Mg6Se2TeS3 (P1)

Mg6Se2TeS3 was built from Zn3SeTe2 (Cc) by replacing 75% of the Te by S in an ordered pattern, then replacing Zn by Mg.

How was it computed?
Structure relaxed by PBEsol in our DFT code. Also run on that structure: the hybrid HSE06 (our DFT code). Relaxed separately: r2SCAN (our DFT code).

Computing times, on virtual CPUs of a shared AMD EPYC server
Method | k-points | One run
PBEsol (our DFT code) | 5×5×4 | 2.2 min on 1 CPU
r2SCAN (our DFT code) | 5×5×4 | 1.9 min on 1 CPU
HSE06 (our DFT code) | 3×3×3 | 84 s on 2 CPUs
One run is the wall time to compute the 12-atom cell from scratch, at fixed geometry with those k-points, plus any analysis of its bands, orbitals and charges, which differs between methods.

Spin-orbit coupling is left out of the properties listed below, though the crystal holds Te. The formation energy's elemental references include the S8 molecule.

Where are the atoms?
The crystal is triclinic (P1). Its primitive cell in fractional coordinates:
a, b, c = 7.196, 7.197, 7.174 Å; α, β, γ = 99.46°, 99.41°, 120.11°
Mg 0.9279 0.1093 0.0212
Mg 0.0999 0.9561 0.511
Mg 0.7279 0.2405 0.4971
Mg 0.2791 0.7649 0.0401
Mg 0.5831 0.4144 0.005
Mg 0.4453 0.5776 0.4981
Se 0.9636 0.8026 0.134
Se 0.7985 0.9726 0.6405
S 0.3068 0.4618 0.1359
S 0.4705 0.3022 0.6391
S 0.632 0.1369 0.1355
Te 0.1384 0.6341 0.6358

What is known of its stability?
At 0 K, PBEsol finds no imaginary vibration at the zone centre.

What does the calculation predict?
Property | PBEsol | HSE06 | r2SCAN
Band gap (eV) | 2.42 | 3.49 | 3.19
Formation energy (eV/atom) | −1.234 | n/a | −1.476
Volume per atom (Å³) | 25.30 | n/a | 25.48
Mean static permittivity | 7.3 | n/a | 6.8
Bulk modulus (GPa) | 50 | n/a | 52

In PBEsol the gap is direct; the valence edge is mainly Te p and Se p. GAM in the program VASP disagrees on the formation energy, giving −0.850 eV/atom.